Crystal record: PtCd2Ag2 (Cm)

PtCd2Ag2 was modelled from PtAg4 (I4/m) by replacing 50% of the Ag by Cd in an ordered pattern.

r2SCAN: meta-GGA DFT (our DFT code), gave the structure
PBEsol: plane-wave DFT (our DFT code), relaxed for itself
RPA@r2SCAN: random-phase approximation (VASP), at the r2SCAN geometry
PET-OMat-S: machine-learned potential, relaxed for itself

Computing times, on virtual CPUs of a shared AMD EPYC server
Method | k-points | One run
r2SCAN (our DFT code) | 11×11×11 | 3.6 min on 1 CPU
r2SCAN (VASP) | 11×11×11 | not given
PBEsol (our DFT code) | 11×11×11 | 2.5 min on 1 CPU
r2SCAN+D3(BJ) (our DFT code) | 11×11×11 | 1.9 min on 1 CPU
HSE06 (our DFT code) | 9×9×9 | 78 s on 8 CPUs
RPA@r2SCAN (VASP) | n/a | not given
PET-OMat-S | n/a | under 1 s on 1 CPU
One run is the wall time to compute the 5-atom cell from scratch, at fixed geometry with those k-points, plus any analysis of its bands, orbitals and charges, which differs between methods. The RPA's time for a cell covers about twenty starts of its program, on the primitive cell and several k-meshes, which count as one run.

The RPA's numerical error is about 5 meV per atom in a crystal with a clear gap and 15 in one without, or at times three times that, so it doesn't resolve smaller differences. The density of states is a broadened average over interpolated bands, and can be 20% or more from the value at the Fermi level itself.

The crystal is monoclinic (Cm). Its primitive cell in fractional coordinates:
a, b, c = 5.032, 5.032, 5.094 Å; α, β, γ = 100.44°, 99.01°, 131.15°
Ag 0.1983 0.4017 0.6
Ag 0.4018 0.7996 0.2014
Cd 0.7882 0.6074 0.3956
Cd 0.6106 0.2011 0.8116
Pt 0.0011 0.9903 0.9914

At 0 K, PET-OMat-S finds no imaginary vibration in a supercell of 40 atoms. Its r2SCAN energy of mixing from PtAg4 and PtCd4 in the I4/m structure is −60 meV/atom. In RPA@r2SCAN (VASP), at the r2SCAN geometry, this crystal's energy of mixing from PtAg4 and PtCd4 in the I4/m structure is −60.1 meV/atom.

Method | Formation energy (eV/atom) | Volume per atom (Å³) | Bulk modulus (GPa) | Density of states within 0.4 eV of E_F (states/eV per atom)
r2SCAN | −0.164 | 17.73 | n/a | 0.30
PBEsol | −0.139 | 17.20 | n/a | 0.32
RPA@r2SCAN | −0.167 | n/a | n/a | n/a
PET-OMat-S | −0.133 | 18.38 | 94 | n/a

It has no band gap in r2SCAN. It has none in HSE06 either.